Relaxed structures: BaSi2

In BaSi2, every Si atom was replaced by Ge or Pb. Each began in the structure of BaSi2, and the atoms and the lattice relaxed within its symmetry.

BaSi2 (P-3m1), relaxed in r2SCAN (VASP):
{"group": "P-3m1", "cell": {"a": 4.054, "c": 5.379}, "sites": [["Ba", "1a", 0, 0, 0], ["Si", "2d", "1/3", "2/3", 0.4357]]}

BaSi2 (P-3m1), relaxed in PBEsol+D3(BJ) (GPAW):
{"group": "P-3m1", "cell": {"a": 4.007, "c": 5.105}, "sites": [["Ba", "1a", 0, 0, 0], ["Si", "2d", "1/3", "2/3", 0.4455]]}

BaSi2 (P-3m1), relaxed in SG4 (VASP):
{"group": "P-3m1", "cell": {"a": 4.03, "c": 5.144}, "sites": [["Ba", "1a", 0, 0, 0], ["Si", "2d", "1/3", "2/3", 0.4463]]}

BaSi2 (P-3m1), relaxed in WC (SIESTA):
{"group": "P-3m1", "cell": {"a": 4.067, "c": 5.221}, "sites": [["Ba", "1a", 0, 0, 0], ["Si", "2d", "1/3", "2/3", 0.4368]]}

BaGe2 (P-3m1), relaxed in r2SCAN (VASP):
{"group": "P-3m1", "cell": {"a": 4.244, "c": 5.368}, "sites": [["Ba", "1a", 0, 0, 0], ["Ge", "2d", "1/3", "2/3", 0.4134]]}

BaGe2 (P-3m1), relaxed in PBEsol+D3(BJ) (GPAW):
{"group": "P-3m1", "cell": {"a": 4.181, "c": 5.165}, "sites": [["Ba", "1a", 0, 0, 0], ["Ge", "2d", "1/3", "2/3", 0.4137]]}

BaGe2 (P-3m1), relaxed in SG4 (VASP):
{"group": "P-3m1", "cell": {"a": 4.209, "c": 5.218}, "sites": [["Ba", "1a", 0, 0, 0], ["Ge", "2d", "1/3", "2/3", 0.4145]]}

BaGe2 (P-3m1), relaxed in WC (SIESTA):
{"group": "P-3m1", "cell": {"a": 4.269, "c": 5.247}, "sites": [["Ba", "1a", 0, 0, 0], ["Ge", "2d", "1/3", "2/3", 0.4096]]}

BaPb2 (P-3m1), relaxed in PBEsol (VASP):
{"group": "P-3m1", "cell": {"a": 4.903, "c": 5.236}, "sites": [["Ba", "1a", 0, 0, 0], ["Pb", "2d", "1/3", "2/3", 0.3814]]}

BaPb2 (P-3m1), relaxed in PBEsol+D3(BJ) (GPAW):
{"group": "P-3m1", "cell": {"a": 4.857, "c": 5.061}, "sites": [["Ba", "1a", 0, 0, 0], ["Pb", "2d", "1/3", "2/3", 0.3806]]}

BaPb2 (P-3m1), relaxed in SG4 (VASP):
{"group": "P-3m1", "cell": {"a": 4.914, "c": 5.192}, "sites": [["Ba", "1a", 0, 0, 0], ["Pb", "2d", "1/3", "2/3", 0.3816]]}

BaPb2 (P-3m1), relaxed in WC (SIESTA):
{"group": "P-3m1", "cell": {"a": 4.922, "c": 5.24}, "sites": [["Ba", "1a", 0, 0, 0], ["Pb", "2d", "1/3", "2/3", 0.3793]]}

BaGe2 (P-3m1), held on the lattice of BaSi2, relaxed in r2SCAN (VASP):
{"group": "P-3m1", "cell": {"a": 4.053, "c": 5.377}, "sites": [["Ba", "1a", 0, 0, 0], ["Ge", "2d", "1/3", "2/3", 0.4141]]}

BaGe2 (P-3m1), held on the lattice of BaSi2, relaxed in PBEsol (VASP):
{"group": "P-3m1", "cell": {"a": 4.035, "c": 5.198}, "sites": [["Ba", "1a", 0, 0, 0], ["Ge", "2d", "1/3", "2/3", 0.4133]]}

BaGe2 (P-3m1), held on the lattice of BaSi2, relaxed in PBEsol+D3(BJ) (GPAW):
{"group": "P-3m1", "cell": {"a": 4.008, "c": 5.103}, "sites": [["Ba", "1a", 0, 0, 0], ["Ge", "2d", "1/3", "2/3", 0.4137]]}

BaGe2 (P-3m1), held on the lattice of BaSi2, relaxed in SG4 (VASP):
{"group": "P-3m1", "cell": {"a": 4.03, "c": 5.144}, "sites": [["Ba", "1a", 0, 0, 0], ["Ge", "2d", "1/3", "2/3", 0.4141]]}

BaGe2 (P-3m1), held on the lattice of BaSi2, relaxed in WC (SIESTA):
{"group": "P-3m1", "cell": {"a": 4.066, "c": 5.221}, "sites": [["Ba", "1a", 0, 0, 0], ["Ge", "2d", "1/3", "2/3", 0.4096]]}
